Relaxed structures: InGaSSe

Biaxial strain was applied to InGaSSe in the (0001) plane. Positive strain is tensile. Indices refer to the conventional cell of the ordered crystal (P-6m2). The atoms and the rest of the lattice relaxed, so that the only stress is the imposed one.

InGaSSe (P-6m2), relaxed in PBE+D3(BJ) (VASP):
{"group": "P-6m2", "cell": {"a": 3.805, "c": 16.013}, "sites": [["Ga", "2i", "2/3", "1/3", 0.4233], ["In", "2g", 0, 0, 0.0867], ["S", "2g", 0, 0, 0.3618], ["Se", "2h", "1/3", "2/3", 0.175]]}

InGaSSe (P-6m2), -2% biaxial strain in the (0001) plane, relaxed in PBE+D3(BJ) (VASP):
{"group": "P-6m2", "cell": {"a": 3.729, "c": 16.214}, "sites": [["Ga", "2i", "2/3", "1/3", 0.4244], ["In", "2g", 0, 0, 0.0855], ["S", "2g", 0, 0, 0.3613], ["Se", "2h", "1/3", "2/3", 0.1753]]}

InGaSSe (P-6m2), -1% biaxial strain in the (0001) plane, relaxed in PBE+D3(BJ) (VASP):
{"group": "P-6m2", "cell": {"a": 3.767, "c": 16.112}, "sites": [["Ga", "2i", "2/3", "1/3", 0.4238], ["In", "2g", 0, 0, 0.0861], ["S", "2g", 0, 0, 0.3616], ["Se", "2h", "1/3", "2/3", 0.1752]]}

InGaSSe (P-6m2), +1% biaxial strain in the (0001) plane, relaxed in PBE+D3(BJ) (VASP):
{"group": "P-6m2", "cell": {"a": 3.843, "c": 15.908}, "sites": [["Ga", "2i", "2/3", "1/3", 0.4227], ["In", "2g", 0, 0, 0.0874], ["S", "2g", 0, 0, 0.3621], ["Se", "2h", "1/3", "2/3", 0.1749]]}

InGaSSe (P-6m2), +2% biaxial strain in the (0001) plane, relaxed in PBE+D3(BJ) (VASP):
{"group": "P-6m2", "cell": {"a": 3.881, "c": 15.799}, "sites": [["Ga", "2i", "2/3", "1/3", 0.4221], ["In", "2g", 0, 0, 0.0881], ["S", "2g", 0, 0, 0.3623], ["Se", "2h", "1/3", "2/3", 0.1749]]}

InGaSSe (P-6m2), +2% biaxial strain in the (0001) plane, other dimensions held, relaxed in PBE+D3(BJ) (VASP):
{"group": "P-6m2", "cell": {"a": 3.881, "c": 16.008}, "sites": [["Ga", "2i", "2/3", "1/3", 0.423], ["In", "2g", 0, 0, 0.0871], ["S", "2g", 0, 0, 0.3637], ["Se", "2h", "1/3", "2/3", 0.173]]}
